Relaxed structures: La2Ir

The outermost plane of La on both faces of a (10-10) film of La2Ir was replaced by Ce, Pr or Lu. The film has 9 atoms in its cell. They relaxed, at the in-plane lattice that an earlier step gave it.

A (10-10) film of La2Ir, about 11 Å thick, relaxed in PBEsol (our DFT code):
9
Lattice="4.2026 0 0 0 6.5373 0 0 0 22.7053" pbc="T T F"
La 0 1.57 6.795
Ir 2.101 0.142 7.731
La 0 5.132 8.915
La 2.101 1.544 10.165
Ir 0 0 11.353
La 2.101 4.993 12.541
La 0 1.405 13.79
Ir 2.101 6.395 14.975
La 0 4.968 15.911

A (10-10) film of La2Ir, about 11 Å thick, relaxed in r2SCAN (VASP):
9
Lattice="4.2026 0 0 0 6.5373 0 0 0 22.7053" pbc="T T F"
La 0 1.612 6.68
Ir 2.101 0.169 7.632
La 0 5.162 8.841
La 2.101 1.554 10.138
Ir 0 0 11.353
La 2.101 4.983 12.567
La 0 1.375 13.864
Ir 2.101 6.368 15.074
La 0 4.925 16.025

A (10-10) film of La2Ir, about 11 Å thick, with Ce for the outermost La, spin-polarized, relaxed in PBEsol (our DFT code):
9
Lattice="4.2026 0 0 0 6.5373 0 0 0 22.1061" pbc="T T F"
Ce 0 1.58 6.608
Ir 2.101 0.194 7.398
La 0 5.139 8.603
La 2.101 1.556 9.888
Ir 0 0 11.053
La 2.101 4.981 12.219
La 0 1.398 13.503
Ir 2.101 6.343 14.708
Ce 0 4.957 15.498

A (10-10) film of La2Ir, about 11 Å thick, with Lu for the outermost La, relaxed in PBEsol (our DFT code):
9
Lattice="4.2026 0 0 0 6.5373 0 0 0 22.1061" pbc="T T F"
Lu 0 1.607 6.716
Ir 2.101 0.207 7.485
La 0 5.175 8.612
La 2.101 1.56 9.861
Ir 0 0 11.053
La 2.101 4.977 12.245
La 0 1.362 13.494
Ir 2.101 6.33 14.621
Lu 0 4.931 15.391

A (10-10) film of La2Ir, about 11 Å thick, with Lu for the outermost La, relaxed in r2SCAN (VASP):
9
Lattice="4.2026 0 0 0 6.5373 0 0 0 22.1061" pbc="T T F"
Lu 0 1.601 6.583
Ir 2.101 0.203 7.396
La 0 5.17 8.553
La 2.101 1.554 9.819
Ir 0 0 11.053
La 2.101 4.983 12.287
La 0 1.368 13.553
Ir 2.101 6.334 14.71
Lu 0 4.937 15.523
